Relaxed structures: Mg2Ir3Zn6

The outermost plane of Mg on both faces of a (100) film of Mg2Ir3Zn6 was replaced by Ca, Cd or In. The film has 22 atoms in its cell. They relaxed, at the in-plane lattice that an earlier step gave it.

A (100) film of Mg2Ir3Zn6, about 9 Å thick (on the ordered crystal's own axes), relaxed in PBEsol:
22
Lattice="3.7017 0 0 0 9.6903 0 0 0 21.2879" pbc="T T F"
Mg 1.851 6.409 6.81
Zn 0 8.424 6.766
Zn 0 4.38 7.483
Zn 0 0.949 7.918
Ir 1.851 2.674 7.995
Ir 1.851 8.821 8.451
Zn 0 6.938 8.895
Ir 1.851 5.101 9.232
Zn 0 3.188 9.735
Mg 1.851 1.237 10.114
Zn 0 9.093 10.514
Zn 1.851 7.356 10.774
Mg 0 5.522 11.174
Zn 1.851 3.57 11.553
Ir 0 1.658 12.056
Zn 1.851 9.512 12.393
Ir 0 7.628 12.837
Ir 0 4.084 13.292
Zn 1.851 5.81 13.37
Zn 1.851 2.379 13.805
Mg 0 0.349 14.478
Zn 1.851 8.025 14.522

A (100) film of Mg2Ir3Zn6, about 9 Å thick (on the ordered crystal's own axes), with Ca for the outermost Mg, relaxed in PBEsol:
22
Lattice="3.7017 0 0 0 9.6903 0 0 0 20.7573" pbc="T T F"
Ca 1.851 6.277 6.099
Zn 0 8.54 6.468
Zn 0 4.258 7.245
Zn 0 0.942 7.744
Ir 1.851 2.639 7.795
Ir 1.851 8.84 8.201
Zn 0 6.952 8.525
Ir 1.851 5.134 8.902
Zn 0 3.179 9.515
Mg 1.851 1.203 9.924
Zn 0 9.075 10.292
Zn 1.851 7.374 10.465
Mg 0 5.556 10.834
Zn 1.851 3.58 11.242
Ir 0 1.625 11.855
Zn 1.851 9.497 12.233
Ir 0 7.61 12.556
Ir 0 4.119 12.962
Zn 1.851 5.817 13.013
Zn 1.851 2.501 13.512
Zn 1.851 7.909 14.29
Ca 0 0.481 14.659

A (100) film of Mg2Ir3Zn6, about 9 Å thick (on the ordered crystal's own axes), with Cd for the outermost Mg, relaxed in PBEsol:
22
Lattice="3.7017 0 0 0 9.6903 0 0 0 20.7573" pbc="T T F"
Cd 1.851 6.352 6.458
Zn 0 8.337 6.508
Zn 0 4.401 7.192
Zn 0 0.925 7.608
Ir 1.851 2.669 7.693
Ir 1.851 8.814 8.198
Zn 0 6.919 8.667
Ir 1.851 5.073 9.015
Zn 0 3.182 9.448
Mg 1.851 1.253 9.816
Zn 0 9.103 10.237
Zn 1.851 7.346 10.52
Mg 0 5.506 10.941
Zn 1.851 3.577 11.309
Ir 0 1.685 11.742
Zn 1.851 9.53 12.091
Ir 0 7.635 12.56
Ir 0 4.09 13.064
Zn 1.851 5.834 13.149
Zn 1.851 2.358 13.565
Zn 1.851 8.112 14.249
Cd 0 0.406 14.3

A (100) film of Mg2Ir3Zn6, about 9 Å thick (on the ordered crystal's own axes), with In for the outermost Mg, relaxed in PBEsol:
22
Lattice="3.7017 0 0 0 9.6903 0 0 0 20.7573" pbc="T T F"
In 1.851 6.336 6.316
Zn 0 8.368 6.483
Zn 0 4.349 7.188
Zn 0 0.917 7.627
Ir 1.851 2.641 7.728
Ir 1.851 8.808 8.198
Zn 0 6.944 8.646
Ir 1.851 5.132 8.934
Zn 0 3.197 9.47
Mg 1.851 1.244 9.854
Zn 0 9.094 10.233
Zn 1.851 7.355 10.524
Mg 0 5.515 10.903
Zn 1.851 3.561 11.288
Ir 0 1.627 11.823
Zn 1.851 9.505 12.111
Ir 0 7.641 12.559
Ir 0 4.118 13.029
Zn 1.851 5.841 13.13
Zn 1.851 2.41 13.569
Zn 1.851 8.081 14.275
In 0 0.423 14.441
